Orthorhombic Ag4Co from first principles

Ag4Co was derived from Mg4Co (Ibam) by replacing Mg by Ag.

How was it computed?
Our DFT code relaxed the cell in PBEsol, with our DFT code's soft PAW datasets, plane waves to 420 eV, Gaussian smearing of 0.1 eV. That geometry also served for the hybrid HSE06 (our DFT code). A copy was also relaxed with the machine-learned potential PET-OMat-S and r2SCAN (VASP).

Computing times, on virtual CPUs of a shared AMD EPYC server
Method | k-points | One run
PBEsol (our DFT code) | 6×6×6 | 1.7 min on 1 CPU
r2SCAN (VASP) | 6×6×6 | not given
r2SCAN-L (VASP) | 6×6×6 | not given
HSE06 (our DFT code) | 6×6×6 | 61 s on 16 CPUs
HSE12 (our DFT code) | 6×6×6 | 58 s on 16 CPUs
PET-OMat-S | n/a | under 1 s on 1 CPU
PBEsol+DMFT (w2dynamics) | 8×8×8 | not given
One run is the wall time to compute the 10-atom cell from scratch, at fixed geometry with those k-points, plus any analysis of its bands, orbitals and charges, which differs between methods. DMFT's k-points and times are for primitive cells, which can have fewer atoms, and one run covers its bands and all the iterations of its loop.

PBEsol: This metal's shear constants change too much with the k-mesh or smearing to give. HSE06 tends to make a metal's bands too wide and its moments too large, so a GGA is often nearer to measurement. The density of states is a broadened average over interpolated bands, and can be 20% or more from the value at the Fermi level itself. The spins were started parallel, and another order may lie lower.

Where are the atoms?
The crystal is orthorhombic, Ibam (No. 72), with a = 5.451 Å, b = 12.446 Å, c = 4.672 Å. Its sites are Ag 8j (0.350, 0.3148, 0), 8j (0.366, 0.0936, 0); Co 4a (0, 0, 1/4).

What is known of its stability?
At 0 K, PET-OMat-S finds a vibration that is very soft or unstable. In PBEsol it is unstable against its elements.

What does the calculation predict?
Formation energy (eV/atom): PBEsol gives 0.268, PET-OMat-S gives 0.238, r2SCAN gives 0.269
Spin moment per atom (μB): PBEsol gives 0.32, HSE06 gives 0.43, r2SCAN gives 0.37
Volume per atom (Å³): PBEsol gives 15.85, PET-OMat-S gives 16.89, r2SCAN gives 16.50
Bulk modulus (GPa): PBEsol gives 122, PET-OMat-S gives 91
Density of states at E_F (states/eV per atom): PBEsol gives 0.73, HSE06 gives 0.27, r2SCAN gives 0.62

It has no band gap in PBEsol, and the states at the Fermi level are mainly Co d. It has none in HSE06 or HSE12 either. Dynamical mean-field theory (PBEsol+DMFT in w2dynamics; U = 7.3 eV and J = 0.88 eV on Co d) describes the paramagnet at 600 K. Such results depend on U and J. The paramagnet is a metal whose quasiparticles are damped, so its mass enhancement is rough. It has a mass enhancement of 5.2 and unscreened d moments of up to 1.4 μB.